Relaxed structures: Na2Ti2Sb2O

In Na2Ti2Sb2O, one Na atom in 10 was replaced by Li or Mg. All runs used one cell of 35 atoms, in which the atoms and the lattice relaxed.

Na2Ti2Sb2O (I4/mmm), relaxed in PBEsol (VASP):
{"group": "I4/mmm", "cell": {"a": 4.095, "c": 16.676}, "sites": [["Na", "4e", 0, 0, 0.3161], ["O", "2b", 0, 0, 0.5], ["Sb", "4e", 0, 0, 0.1204], ["Ti", "4c", 0, 0.5, 0]]}

Li substituting for Na in Na2Ti2Sb2O (I4/mmm), 1 in 10, relaxed in PBEsol (VASP):
{"group": "I4", "cell": {"a": 9.14, "c": 16.693}, "sites": [["Li", "2a", 0, 0, 0.4359], ["Na", "2a", 0, 0, 0.1162], ["Na", "8c", 0.0986, 0.294, 0.6146], ["Na", "8c", 0.0987, 0.3009, 0.9854], ["O", "2a", 0, 0, 0.306], ["O", "8c", 0.0995, 0.3, 0.8023], ["Sb", "2a", 0, 0, 0.6827], ["Sb", "2a", 0, 0, 0.9221], ["Sb", "8c", 0.0991, 0.3004, 0.1808], ["Sb", "8c", 0.0994, 0.2969, 0.4225], ["Ti", "4b", 0, 0.5, 0.3019], ["Ti", "8c", 0.0988, 0.7978, 0.3006], ["Ti", "8c", 0.1001, 0.7993, 0.802]]}

Mg substituting for Na in Na2Ti2Sb2O (I4/mmm), 1 in 10, relaxed in PBEsol (VASP):
{"group": "I4", "cell": {"a": 9.163, "c": 16.558}, "sites": [["Mg", "2a", 0, 0, 0.448], ["Na", "2a", 0, 0, 0.1148], ["Na", "8c", 0.0986, 0.2972, 0.6162], ["Na", "8c", 0.0994, 0.2991, 0.9853], ["O", "2a", 0, 0, 0.3094], ["O", "8c", 0.0992, 0.3001, 0.8016], ["Sb", "2a", 0, 0, 0.6789], ["Sb", "2a", 0, 0, 0.9209], ["Sb", "8c", 0.0993, 0.2988, 0.1798], ["Sb", "8c", 0.1003, 0.2994, 0.4234], ["Ti", "4b", 0, 0.5, 0.3008], ["Ti", "8c", 0.0987, 0.7967, 0.3001], ["Ti", "8c", 0.0999, 0.7999, 0.8003]]}
